Relaxed structures: HfZrSnSe6

Biaxial strain was applied to a sheet of HfZrSnSe6 in its plane. Positive strain is tensile. Only the atoms relaxed in the strained cells.

A sheet of HfZrSnSe6, relaxed in PBEsol (VASP):
9
Lattice="10.0069 -0.0024 0 -0.7021 3.6847 0 0 0 16.2859" pbc="T T F"
Se 2.201 0.419 6.434
Se 8.482 1.616 6.623
Se 5.146 2.89 6.643
Hf 2.924 2.466 7.929
Sn 0.009 0.002 8.103
Zr 6.371 1.214 8.382
Se 0.814 2.064 9.615
Se 4.115 0.784 9.65
Se 7.156 3.273 9.847

A sheet of HfZrSnSe6, +1.5% biaxial strain in its plane, relaxed in PBEsol (VASP):
9
Lattice="10.1573 -0.0023 0 -0.7126 3.7398 0 0 0 16.2859" pbc="T T F"
Se 2.242 0.427 6.463
Se 8.611 1.641 6.65
Se 5.216 2.932 6.662
Hf 2.973 2.504 7.93
Sn 0.013 0.002 8.102
Zr 6.458 1.231 8.382
Se 4.181 0.797 9.631
Se 0.829 2.096 9.593
Se 7.256 3.32 9.812

A sheet of HfZrSnSe6, +3% biaxial strain in its plane, relaxed in PBEsol (VASP):
9
Lattice="10.3074 -0.0024 0 -0.7232 3.7951 0 0 0 16.2859" pbc="T T F"
Se 2.283 0.435 6.494
Se 8.739 1.665 6.675
Se 5.282 2.973 6.683
Hf 3.023 2.543 7.932
Sn 0.019 0.004 8.1
Zr 6.545 1.247 8.383
Se 4.249 0.81 9.612
Se 0.843 2.127 9.57
Se 7.353 3.368 9.777

A sheet of HfZrSnSe6, +4.5% biaxial strain in its plane, relaxed in PBEsol (VASP):
9
Lattice="10.4575 -0.0024 0 -0.7337 3.8503 0 0 0 16.2859" pbc="T T F"
Se 2.325 0.443 6.527
Se 8.872 1.69 6.701
Se 5.344 3.013 6.701
Hf 3.073 2.581 7.939
Sn 0.025 0.005 8.098
Zr 6.633 1.264 8.379
Se 0.857 2.158 9.55
Se 4.321 0.823 9.594
Se 7.446 3.414 9.737
